Relaxed structures: Nb2GaC

In Nb2GaC, one Ga atom in 7 was replaced by Cd, In or Pb. All runs used one cell of 28 atoms, in which the atoms and the lattice relaxed.

Nb2GaC (R-3m), relaxed in vdW-DF3-opt2 (Quantum ESPRESSO):
{"group": "R-3m", "cell": {"a": 3.143, "c": 20.324}, "sites": [["C", "3b", 0, 0, 0.5], ["Ga", "3a", 0, 0, 0], ["Nb", "6c", 0, 0, 0.2256]]}

Nb2GaC (R-3m), relaxed in r2SCAN+SOC (our DFT code):
{"group": "R-3m", "cell": {"a": 3.149, "c": 20.41}, "sites": [["C", "3b", 0, 0, 0.5], ["Ga", "3a", 0, 0, 0], ["Nb", "6c", 0, 0, 0.2254]]}

Cd substituting for Ga in Nb2GaC (R-3m), 1 in 7, relaxed in r2SCAN (our DFT code):
{"group": "R-3", "cell": {"a": 8.325, "c": 20.649}, "sites": [["C", "3b", 0, 0, 0.5], ["C", "18f", 0.0488, 0.2384, 0.1668], ["Cd", "3a", 0, 0, 0], ["Ga", "18f", 0.0466, 0.2369, 0.6668], ["Nb", "6c", 0, 0, 0.2249], ["Nb", "18f", 0.0455, 0.2373, 0.4412], ["Nb", "18f", 0.0476, 0.2405, 0.8907]]}

Cd substituting for Ga in Nb2GaC (R-3m), 1 in 7, relaxed in PBEsol (our DFT code):
{"group": "R-3", "cell": {"a": 8.265, "c": 20.519}, "sites": [["C", "3b", 0, 0, 0.5], ["C", "18f", 0.0488, 0.8104, 0.1668], ["Cd", "3a", 0, 0, 0], ["Ga", "18f", 0.0469, 0.8095, 0.6667], ["Nb", "6c", 0, 0, 0.225], ["Nb", "18f", 0.0458, 0.8085, 0.4412], ["Nb", "18f", 0.0478, 0.8074, 0.8909]]}

Cd substituting for Ga in Nb2GaC (R-3m), 1 in 7, relaxed in vdW-DF3-opt2 (Quantum ESPRESSO):
{"group": "R-3", "cell": {"a": 8.313, "c": 20.541}, "sites": [["C", "3b", 0, 0, 0.5], ["C", "18f", 0.0489, 0.8105, 0.1668], ["Cd", "3a", 0, 0, 0], ["Ga", "18f", 0.047, 0.8095, 0.6668], ["Nb", "6c", 0, 0, 0.2252], ["Nb", "18f", 0.0457, 0.8085, 0.441], ["Nb", "18f", 0.0478, 0.8072, 0.891]]}

Cd substituting for Ga in Nb2GaC (R-3m), 1 in 7, relaxed in r2SCAN+SOC (our DFT code):
{"group": "R-3", "cell": {"a": 8.33, "c": 20.624}, "sites": [["C", "3b", 0, 0, 0.5], ["C", "18f", 0.0488, 0.8104, 0.1668], ["Cd", "3a", 0, 0, 0], ["Ga", "18f", 0.0466, 0.8097, 0.6668], ["Nb", "6c", 0, 0, 0.2249], ["Nb", "18f", 0.0455, 0.8082, 0.4411], ["Nb", "18f", 0.0476, 0.8071, 0.8908]]}

Cd substituting for Ga in Nb2GaC (R-3m), 1 in 7, relaxed in HSE06 (our DFT code):
{"group": "R-3", "cell": {"a": 8.279, "c": 20.676}, "sites": [["C", "3b", 0, 0, 0.5], ["C", "18f", 0.0487, 0.8103, 0.1668], ["Cd", "3a", 0, 0, 0], ["Ga", "18f", 0.0462, 0.8102, 0.6668], ["Nb", "6c", 0, 0, 0.2241], ["Nb", "18f", 0.0457, 0.8083, 0.4418], ["Nb", "18f", 0.0475, 0.8072, 0.8902]]}

In substituting for Ga in Nb2GaC (R-3m), 1 in 7, relaxed in r2SCAN (our DFT code):
{"group": "R-3", "cell": {"a": 8.339, "c": 20.672}, "sites": [["C", "3b", 0, 0, 0.5], ["C", "18f", 0.0492, 0.8112, 0.1664], ["Ga", "18f", 0.0436, 0.8107, 0.6667], ["In", "3a", 0, 0, 0], ["Nb", "6c", 0, 0, 0.2246], ["Nb", "18f", 0.0462, 0.8087, 0.4416], ["Nb", "18f", 0.0483, 0.8068, 0.8907]]}

In substituting for Ga in Nb2GaC (R-3m), 1 in 7, relaxed in PBEsol (our DFT code):
{"group": "R-3", "cell": {"a": 8.278, "c": 20.543}, "sites": [["C", "3b", 0, 0, 0.5], ["C", "18f", 0.0491, 0.8111, 0.1665], ["Ga", "18f", 0.0441, 0.8104, 0.6667], ["In", "3a", 0, 0, 0], ["Nb", "6c", 0, 0, 0.2247], ["Nb", "18f", 0.0463, 0.8089, 0.4416], ["Nb", "18f", 0.0483, 0.8071, 0.8908]]}

In substituting for Ga in Nb2GaC (R-3m), 1 in 7, relaxed in vdW-DF3-opt2 (Quantum ESPRESSO):
{"group": "R-3", "cell": {"a": 8.326, "c": 20.566}, "sites": [["C", "3b", 0, 0, 0.5], ["C", "18f", 0.0492, 0.238, 0.1665], ["Ga", "18f", 0.0446, 0.2343, 0.6667], ["In", "3a", 0, 0, 0], ["Nb", "6c", 0, 0, 0.2249], ["Nb", "18f", 0.0463, 0.2374, 0.4414], ["Nb", "18f", 0.0483, 0.2413, 0.8909]]}

In substituting for Ga in Nb2GaC (R-3m), 1 in 7, relaxed in r2SCAN+SOC (our DFT code):
{"group": "R-3", "cell": {"a": 8.341, "c": 20.657}, "sites": [["C", "3b", 0, 0, 0.5], ["C", "18f", 0.0492, 0.8112, 0.1664], ["Ga", "18f", 0.0437, 0.8107, 0.6667], ["In", "3a", 0, 0, 0], ["Nb", "6c", 0, 0, 0.2246], ["Nb", "18f", 0.0461, 0.8087, 0.4416], ["Nb", "18f", 0.0483, 0.8068, 0.8907]]}

In substituting for Ga in Nb2GaC (R-3m), 1 in 7, relaxed in HSE06 (our DFT code):
{"group": "R-3", "cell": {"a": 8.297, "c": 20.678}, "sites": [["C", "3b", 0, 0, 0.5], ["C", "18f", 0.0491, 0.2381, 0.1665], ["Ga", "18f", 0.0436, 0.2329, 0.6667], ["In", "3a", 0, 0, 0], ["Nb", "6c", 0, 0, 0.2239], ["Nb", "18f", 0.0464, 0.2375, 0.4424], ["Nb", "18f", 0.0482, 0.2411, 0.8901]]}

Pb substituting for Ga in Nb2GaC (R-3m), 1 in 7, relaxed in r2SCAN (our DFT code):
{"group": "R-3", "cell": {"a": 8.371, "c": 20.677}, "sites": [["C", "3b", 0, 0, 0.5], ["C", "18f", 0.0495, 0.2377, 0.1659], ["Ga", "18f", 0.0368, 0.2234, 0.667], ["Nb", "6c", 0, 0, 0.2231], ["Nb", "18f", 0.0459, 0.2374, 0.4422], ["Nb", "18f", 0.0489, 0.244, 0.8906], ["Pb", "3a", 0, 0, 0]]}

Pb substituting for Ga in Nb2GaC (R-3m), 1 in 7, relaxed in PBEsol (our DFT code):
{"group": "R-3", "cell": {"a": 8.305, "c": 20.574}, "sites": [["C", "3b", 0, 0, 0.5], ["C", "18f", 0.0494, 0.8115, 0.1661], ["Ga", "18f", 0.0389, 0.8123, 0.6669], ["Nb", "6c", 0, 0, 0.2236], ["Nb", "18f", 0.0461, 0.8087, 0.4422], ["Nb", "18f", 0.0487, 0.8058, 0.8905], ["Pb", "3a", 0, 0, 0]]}

Pb substituting for Ga in Nb2GaC (R-3m), 1 in 7, relaxed in vdW-DF3-opt2 (Quantum ESPRESSO):
{"group": "R-3", "cell": {"a": 8.353, "c": 20.592}, "sites": [["C", "3b", 0, 0, 0.5], ["C", "18f", 0.0495, 0.2379, 0.1661], ["Ga", "18f", 0.0394, 0.2275, 0.6669], ["Nb", "6c", 0, 0, 0.2239], ["Nb", "18f", 0.0461, 0.2374, 0.4419], ["Nb", "18f", 0.0488, 0.2432, 0.8906], ["Pb", "3a", 0, 0, 0]]}

Pb substituting for Ga in Nb2GaC (R-3m), 1 in 7, relaxed in r2SCAN+SOC (our DFT code):
{"group": "R-3", "cell": {"a": 8.373, "c": 20.65}, "sites": [["C", "3b", 0, 0, 0.5], ["C", "18f", 0.0494, 0.8118, 0.1658], ["Ga", "18f", 0.0364, 0.8138, 0.667], ["Nb", "6c", 0, 0, 0.223], ["Nb", "18f", 0.0459, 0.8084, 0.4422], ["Nb", "18f", 0.0489, 0.805, 0.8908], ["Pb", "3a", 0, 0, 0]]}

Pb substituting for Ga in Nb2GaC (R-3m), 1 in 7, relaxed in HSE06 (our DFT code):
{"group": "R-3", "cell": {"a": 8.328, "c": 20.676}, "sites": [["C", "3b", 0, 0, 0.5], ["C", "18f", 0.0493, 0.2378, 0.1661], ["Ga", "18f", 0.0381, 0.2256, 0.6669], ["Nb", "6c", 0, 0, 0.2228], ["Nb", "18f", 0.0461, 0.2375, 0.4429], ["Nb", "18f", 0.0487, 0.2428, 0.8899], ["Pb", "3a", 0, 0, 0]]}
